Relaxed structures: GeSiO3

Sheets with different numbers of (0001) layers were taken from layered GeSiO3, stacked as in the bulk. Indices refer to the conventional cell of the ordered crystal (R-3). Each sheet stands free in vacuum, and its atoms and in-plane lattice relaxed.

A sheet of GeSiO3 (R-3), 1 layer, relaxed in rev-vdW-DF2 (VASP):
10
Lattice="4.6615 0 0 -2.3308 4.037 0 0 0 17.069" pbc="T T F"
Ge 2.331 1.346 6.496
O -0.645 1.346 7.553
O 1.488 2.805 7.553
O -0.843 3.923 7.553
Si 0 0 8.535
Si 0 2.691 8.534
O 0.645 1.346 9.516
O -1.488 2.805 9.516
O 0.843 3.923 9.516
Ge 2.331 1.346 10.573

A sheet of GeSiO3 (R-3), 2 layers, relaxed in rev-vdW-DF2 (VASP):
20
Lattice="4.6634 0 0 -2.3317 4.0386 0 0 0 23.6296" pbc="T T F"
Ge 2.332 1.346 6.457
O -0.645 1.346 7.514
O 1.489 2.807 7.514
O -0.844 3.924 7.514
Si 0 0 8.496
Si 0 2.692 8.495
O 0.645 1.347 9.476
O -1.488 2.806 9.476
O 0.842 3.924 9.476
Ge 2.332 1.346 10.532
Ge 0 0 13.098
O -0.842 1.461 14.153
O 1.488 2.578 14.153
O -0.645 4.038 14.153
Si 2.332 1.346 15.133
Si 0 2.692 15.135
O 2.977 0 16.115
O 0.844 1.461 16.115
O -1.489 2.578 16.115
Ge 0 0 17.172
